Relaxed structures: BaLaMn2Sb4

Biaxial strain was applied to BaLaMn2Sb4 in the (110) plane. Positive strain is tensile. Indices refer to the conventional cell of the ordered crystal (I4mm). The atoms and the rest of the lattice relaxed, so that the only stress is the imposed one.

BaLaMn2Sb4 (I4mm), +1.2% biaxial strain in the (110) plane, spin-polarized, relaxed in PBE (VASP):
{"group": "Fmm2", "cell": {"a": 6.234, "b": 6.347, "c": 23.245}, "sites": [["Ba", "4a", 0, 0, 0.1102], ["La", "4a", 0, 0, 0.8825], ["Mn", "8b", 0.25, 0.25, 0.2565], ["Sb", "4a", 0, 0, 0.3271], ["Sb", "4a", 0, 0, 0.688], ["Sb", "8b", 0.25, 0.25, 0.4896]]}
